Relaxed structures: TiWMo2Se6Te2

Biaxial strain was applied to TiWMo2Se6Te2 in the (100) plane. Positive strain is tensile. Indices refer to the conventional cell of the ordered crystal (Cm). On the hexagonal axes of the simpler crystal in which Ti and W aren't told apart, (100) is of the type {0001}. The atoms and the rest of the lattice relaxed, so that the only stress is the imposed one.

TiWMo2Se6Te2 (Cm), -1% biaxial strain in the (100) plane, relaxed in PBE+D3(BJ) (VASP):
{"group": "Cm", "cell": {"a": 26.638, "b": 3.303, "c": 5.792, "beta": 102.42}, "sites": [["Mo", "2a", 0.1279, 0, 0.4604], ["Mo", "2a", 0.128, 0.5, 0.9603], ["Se", "2a", 0.064, 0, 0.7301], ["Se", "2a", 0.0642, 0.5, 0.2293], ["Se", "2a", 0.1917, 0, 0.8558], ["Se", "2a", 0.1917, 0.5, 0.3561], ["Se", "2a", 0.3032, 0.5, 0.1336], ["Se", "2a", 0.3073, 0, 0.6423], ["Te", "2a", 0.4404, 0, 0.7773], ["Te", "2a", 0.4464, 0.5, 0.2792], ["Ti", "2a", 0.3664, 0, 0.0516], ["W", "2a", 0.3689, 0.5, 0.5241]]}

TiWMo2Se6Te2 (Cm), -0.5% biaxial strain in the (100) plane, relaxed in PBE+D3(BJ) (VASP):
{"group": "Cm", "cell": {"a": 26.585, "b": 3.32, "c": 5.821, "beta": 102.5}, "sites": [["Mo", "2a", 0.3721, 0, 0.0398], ["Mo", "2a", 0.3722, 0.5, 0.5396], ["Se", "2a", 0.1925, 0.5, 0.3574], ["Se", "2a", 0.1966, 0, 0.866], ["Se", "2a", 0.3084, 0, 0.644], ["Se", "2a", 0.3085, 0.5, 0.1444], ["Se", "2a", 0.4358, 0, 0.7706], ["Se", "2a", 0.436, 0.5, 0.2699], ["Te", "2a", 0.0538, 0, 0.7211], ["Te", "2a", 0.0597, 0.5, 0.2232], ["Ti", "2a", 0.1335, 0.5, 0.9478], ["W", "2a", 0.131, 0, 0.4762]]}

TiWMo2Se6Te2 (Cm), +0.5% biaxial strain in the (100) plane, relaxed in PBE+D3(BJ) (VASP):
{"group": "Cm", "cell": {"a": 26.48, "b": 3.353, "c": 5.879, "beta": 102.69}, "sites": [["Mo", "2a", 0.3722, 0, 0.0397], ["Mo", "2a", 0.3722, 0.5, 0.5397], ["Se", "2a", 0.1922, 0.5, 0.3572], ["Se", "2a", 0.1961, 0, 0.8654], ["Se", "2a", 0.3086, 0, 0.6441], ["Se", "2a", 0.3087, 0.5, 0.1445], ["Se", "2a", 0.4357, 0, 0.7704], ["Se", "2a", 0.436, 0.5, 0.2699], ["Te", "2a", 0.0543, 0, 0.7212], ["Te", "2a", 0.0597, 0.5, 0.2243], ["Ti", "2a", 0.1331, 0.5, 0.9471], ["W", "2a", 0.1311, 0, 0.4765]]}

TiWMo2Se6Te2 (Cm), +1% biaxial strain in the (100) plane, relaxed in PBE+D3(BJ) (VASP):
{"group": "Cm", "cell": {"a": 26.432, "b": 3.37, "c": 5.909, "beta": 102.8}, "sites": [["Mo", "2a", 0.1277, 0, 0.4602], ["Mo", "2a", 0.1278, 0.5, 0.9601], ["Se", "2a", 0.0641, 0, 0.73], ["Se", "2a", 0.0643, 0.5, 0.2294], ["Se", "2a", 0.1912, 0, 0.8553], ["Se", "2a", 0.1913, 0.5, 0.3559], ["Se", "2a", 0.304, 0.5, 0.1352], ["Se", "2a", 0.308, 0, 0.6429], ["Te", "2a", 0.4403, 0, 0.7754], ["Te", "2a", 0.4455, 0.5, 0.2787], ["Ti", "2a", 0.3669, 0, 0.0534], ["W", "2a", 0.3689, 0.5, 0.5235]]}

TiWMo2Se6Te2 (Cm), +1% biaxial strain in the (100) plane, other dimensions held, relaxed in PBE+D3(BJ) (VASP):
{"group": "Cm", "cell": {"a": 26.548, "b": 3.37, "c": 5.909, "beta": 102.73}, "sites": [["Mo", "2a", 0.1277, 0, 0.4602], ["Mo", "2a", 0.1278, 0.5, 0.9602], ["Se", "2a", 0.0644, 0, 0.7303], ["Se", "2a", 0.0645, 0.5, 0.2298], ["Se", "2a", 0.1909, 0, 0.8551], ["Se", "2a", 0.191, 0.5, 0.3556], ["Se", "2a", 0.3043, 0.5, 0.1355], ["Se", "2a", 0.3083, 0, 0.6431], ["Te", "2a", 0.44, 0, 0.775], ["Te", "2a", 0.4452, 0.5, 0.2785], ["Ti", "2a", 0.367, 0, 0.0532], ["W", "2a", 0.3689, 0.5, 0.5235]]}
